SnGePb12 (R3m)

This crystal was built from SnGeSi12 (R3m; itself made from Si by substitution) by replacing Si by Pb.

Method
The geometry is from PBEsol (VASP, 520 eV cutoff) under symmetry constraints. Values from the machine-learned potential PET-OMat-S follow a separate relaxation.

Computing times, on virtual CPUs of a shared server
Method | k-points | Work | Runs | Total CPU time
PBEsol (VASP) | 7×7×7 or 12×12×12 | 3 cells of 14 atoms, relaxed | 24 | 9.5 h
r2SCAN (VASP) | 7×7×7 or 12×12×12 | 3 cells of 14 atoms, fixed geometry | 11 | 5.5 h
PET-OMat-S | n/a | 3 cells of 14 atoms, relaxed, some with phonons and elastic constants | 123 | 0.7 min
This crystal was computed as one of a series. A total includes any relaxation, mostly from another method's geometry, and further runs for band edges, spin states, other properties or references, whose cells and meshes can differ.

A machine-learned potential finds that this structure, once disturbed, distorts and gains at least 238 meV per atom. The density of states is a broadened average over interpolated bands, and can be 20% or more from the value at the Fermi level itself.

Structure
data_SnGePb12
_symmetry_space_group_name_H-M 'R3m'
_symmetry_Int_Tables_number 160
_cell_length_a 4.799
_cell_length_b 4.799
_cell_length_c 82.841
_cell_angle_alpha 90
_cell_angle_beta 90
_cell_angle_gamma 120
loop_
_atom_site_label
_atom_site_fract_x
_atom_site_fract_y
_atom_site_fract_z
Pb1 0 0 0.0371
Pb2 0 0 0.3575
Pb3 0 0 0.7529
Pb4 0 0 0.0729
Pb5 0 0 0.4613
Pb6 0 0 0.1772
Pb7 0 0 0.4977
Pb8 0 0 0.8927
Pb9 0 0 0.2131
Pb10 0 0 0.6082
Pb11 0 0 0.9287
Pb12 0 0 0.3214
Ge1 0 0 0.7859
Sn1 0 0 0.6434

Stability
At 0 K, PET-OMat-S finds a vibration that is very soft or unstable. In PBEsol it is unstable against its elements.

Properties
Property | Method and value
Formation energy (eV/atom) | PBEsol gives 0.302, PET-OMat-S gives 0.278
Volume per atom (Å³) | PBEsol gives 39.33, PET-OMat-S gives 41.49
Density of states within 0.4 eV of E_F (states/eV per atom) | PBEsol gives 0.30

It has no band gap in PBEsol, and the states at the Fermi level are mainly Pb p.